Relaxed structures: Al2AsSb

In Al2AsSb, every Sb atom was replaced by P or Bi. Each began in the structure of Al2AsSb, and the atoms and the lattice relaxed within its symmetry.

Al2AsBi (P-4m2), relaxed in PBE (Quantum ESPRESSO):
{"group": "P-4m2", "cell": {"a": 4.29, "c": 6.083}, "sites": [["Al", "2g", 0, 0.5, 0.2245], ["As", "1b", 0.5, 0.5, 0], ["Bi", "1d", 0, 0, 0.5]]}

Al2AsBi (P-4m2), held on the lattice of Al2AsSb, relaxed in PBE (Quantum ESPRESSO):
{"group": "P-4m2", "cell": {"a": 4.227, "c": 5.972}, "sites": [["Al", "2g", 0, 0.5, 0.224], ["As", "1b", 0.5, 0.5, 0], ["Bi", "1d", 0, 0, 0.5]]}
